Relaxed structures: AuCu5Sn4Bi2

Biaxial strain was applied to AuCu5Sn4Bi2 in the (001) plane. Positive strain is tensile. Indices refer to the conventional cell of the ordered crystal (Cm). The atoms and the rest of the lattice relaxed, so that the only stress is the imposed one.

AuCu5Sn4Bi2 (Cm), relaxed in PBEsol (VASP):
{"group": "Cm", "cell": {"a": 22.211, "b": 4.222, "c": 5.099, "beta": 90.4}, "sites": [["Au", "2a", 0.0079, 0, 0.4948], ["Bi", "2a", 0.3847, 0.5, 0.2481], ["Bi", "2a", 0.4398, 0, 0.7665], ["Cu", "2a", 0.0058, 0, 0.996], ["Cu", "2a", 0.1674, 0.5, 0.4994], ["Cu", "2a", 0.1692, 0.5, 0.0001], ["Cu", "2a", 0.3244, 0, 0.0014], ["Cu", "2a", 0.3255, 0, 0.5057], ["Sn", "2a", 0.0626, 0.5, 0.2261], ["Sn", "2a", 0.1187, 0, 0.7542], ["Sn", "2a", 0.2191, 0, 0.2551], ["Sn", "2a", 0.2749, 0.5, 0.7526]]}

AuCu5Sn4Bi2 (Cm), -0.75% biaxial strain in the (001) plane, relaxed in r2SCAN (VASP):
{"group": "Cm", "cell": {"a": 22.189, "b": 4.215, "c": 5.17, "beta": 90.38}, "sites": [["Au", "2a", 0.0085, 0, 0.4936], ["Bi", "2a", 0.3843, 0.5, 0.2466], ["Bi", "2a", 0.44, 0, 0.7684], ["Cu", "2a", 0.0057, 0, 0.995], ["Cu", "2a", 0.1673, 0.5, 0.4992], ["Cu", "2a", 0.1693, 0.5, 0.0002], ["Cu", "2a", 0.3245, 0, 0.002], ["Cu", "2a", 0.3251, 0, 0.5071], ["Sn", "2a", 0.0626, 0.5, 0.2232], ["Sn", "2a", 0.1188, 0, 0.7554], ["Sn", "2a", 0.219, 0, 0.255], ["Sn", "2a", 0.2748, 0.5, 0.7544]]}

AuCu5Sn4Bi2 (Cm), -0.75% biaxial strain in the (001) plane, relaxed in PBEsol (VASP):
{"group": "Cm", "cell": {"a": 22.046, "b": 4.19, "c": 5.13, "beta": 90.42}, "sites": [["Au", "2a", 0.0079, 0, 0.4946], ["Bi", "2a", 0.3848, 0.5, 0.2476], ["Bi", "2a", 0.4397, 0, 0.7667], ["Cu", "2a", 0.0057, 0, 0.9959], ["Cu", "2a", 0.1674, 0.5, 0.4995], ["Cu", "2a", 0.1693, 0.5, 0.0002], ["Cu", "2a", 0.3243, 0, 0.0014], ["Cu", "2a", 0.3256, 0, 0.5059], ["Sn", "2a", 0.0625, 0.5, 0.2253], ["Sn", "2a", 0.1187, 0, 0.755], ["Sn", "2a", 0.2191, 0, 0.2555], ["Sn", "2a", 0.275, 0.5, 0.7524]]}

AuCu5Sn4Bi2 (Cm), -1.5% biaxial strain in the (001) plane, relaxed in r2SCAN (VASP):
{"group": "Cm", "cell": {"a": 22.022, "b": 4.184, "c": 5.204, "beta": 90.39}, "sites": [["Au", "2a", 0.4916, 0.5, 0.5065], ["Bi", "2a", 0.0601, 0.5, 0.2314], ["Bi", "2a", 0.1156, 0, 0.7538], ["Cu", "2a", 0.1747, 0.5, 0.4928], ["Cu", "2a", 0.1756, 0.5, 0.9984], ["Cu", "2a", 0.3306, 0, 0.9996], ["Cu", "2a", 0.3327, 0, 0.5005], ["Cu", "2a", 0.4943, 0.5, 0.0051], ["Sn", "2a", 0.2251, 0, 0.2463], ["Sn", "2a", 0.281, 0.5, 0.7446], ["Sn", "2a", 0.3812, 0.5, 0.2439], ["Sn", "2a", 0.4374, 0, 0.7771]]}

AuCu5Sn4Bi2 (Cm), -1.5% biaxial strain in the (001) plane, relaxed in PBEsol (VASP):
{"group": "Cm", "cell": {"a": 21.879, "b": 4.159, "c": 5.164, "beta": 90.42}, "sites": [["Au", "2a", 0.008, 0, 0.4945], ["Bi", "2a", 0.3849, 0.5, 0.2472], ["Bi", "2a", 0.4395, 0, 0.7669], ["Cu", "2a", 0.0056, 0, 0.9958], ["Cu", "2a", 0.1673, 0.5, 0.4996], ["Cu", "2a", 0.1695, 0.5, 0.0003], ["Cu", "2a", 0.3242, 0, 0.0015], ["Cu", "2a", 0.3256, 0, 0.5061], ["Sn", "2a", 0.0625, 0.5, 0.2246], ["Sn", "2a", 0.1187, 0, 0.7556], ["Sn", "2a", 0.2191, 0, 0.2559], ["Sn", "2a", 0.2751, 0.5, 0.7521]]}

AuCu5Sn4Bi2 (Cm), -2.25% biaxial strain in the (001) plane, relaxed in r2SCAN (VASP):
{"group": "Cm", "cell": {"a": 21.854, "b": 4.152, "c": 5.241, "beta": 90.41}, "sites": [["Au", "2a", 0.4915, 0.5, 0.5067], ["Bi", "2a", 0.0602, 0.5, 0.2313], ["Bi", "2a", 0.1155, 0, 0.7544], ["Cu", "2a", 0.1745, 0.5, 0.4926], ["Cu", "2a", 0.1758, 0.5, 0.9983], ["Cu", "2a", 0.3305, 0, 0.9994], ["Cu", "2a", 0.3328, 0, 0.5003], ["Cu", "2a", 0.4945, 0.5, 0.0053], ["Sn", "2a", 0.225, 0, 0.2469], ["Sn", "2a", 0.2811, 0.5, 0.7438], ["Sn", "2a", 0.3812, 0.5, 0.2431], ["Sn", "2a", 0.4375, 0, 0.7779]]}

AuCu5Sn4Bi2 (Cm), -2.25% biaxial strain in the (001) plane, relaxed in PBEsol (VASP):
{"group": "Cm", "cell": {"a": 21.712, "b": 4.127, "c": 5.201, "beta": 90.42}, "sites": [["Au", "2a", 0.0081, 0, 0.4943], ["Bi", "2a", 0.385, 0.5, 0.2467], ["Bi", "2a", 0.4394, 0, 0.7668], ["Cu", "2a", 0.0054, 0, 0.9954], ["Cu", "2a", 0.1671, 0.5, 0.4999], ["Cu", "2a", 0.1697, 0.5, 0.0007], ["Cu", "2a", 0.3241, 0, 0.0017], ["Cu", "2a", 0.3257, 0, 0.5061], ["Sn", "2a", 0.0624, 0.5, 0.2234], ["Sn", "2a", 0.1188, 0, 0.7567], ["Sn", "2a", 0.219, 0, 0.2568], ["Sn", "2a", 0.2752, 0.5, 0.7516]]}

AuCu5Sn4Bi2 (Cm), -2.25% biaxial strain in the (001) plane, other dimensions held, relaxed in r2SCAN (VASP):
{"group": "Cm", "cell": {"a": 21.854, "b": 4.152, "c": 5.141, "beta": 90.35}, "sites": [["Au", "2a", 0.4916, 0.5, 0.5066], ["Bi", "2a", 0.0603, 0.5, 0.2316], ["Bi", "2a", 0.1156, 0, 0.7534], ["Cu", "2a", 0.1744, 0.5, 0.4932], ["Cu", "2a", 0.1758, 0.5, 0.998], ["Cu", "2a", 0.3304, 0, 0.9993], ["Cu", "2a", 0.3328, 0, 0.5003], ["Cu", "2a", 0.4945, 0.5, 0.0053], ["Sn", "2a", 0.2251, 0, 0.2474], ["Sn", "2a", 0.281, 0.5, 0.7436], ["Sn", "2a", 0.3812, 0.5, 0.2434], ["Sn", "2a", 0.4373, 0, 0.7778]]}

AuCu5Sn4Bi2 (Cm), -2.25% biaxial strain in the (001) plane, other dimensions held, relaxed in PBEsol (VASP):
{"group": "Cm", "cell": {"a": 21.712, "b": 4.127, "c": 5.099, "beta": 90.39}, "sites": [["Au", "2a", 0.008, 0, 0.4945], ["Bi", "2a", 0.3848, 0.5, 0.2474], ["Bi", "2a", 0.4394, 0, 0.767], ["Cu", "2a", 0.0054, 0, 0.9957], ["Cu", "2a", 0.1671, 0.5, 0.4999], ["Cu", "2a", 0.1697, 0.5, 0.0006], ["Cu", "2a", 0.3242, 0, 0.0016], ["Cu", "2a", 0.3258, 0, 0.5057], ["Sn", "2a", 0.0626, 0.5, 0.2234], ["Sn", "2a", 0.1187, 0, 0.7564], ["Sn", "2a", 0.2191, 0, 0.2567], ["Sn", "2a", 0.2751, 0.5, 0.7512]]}
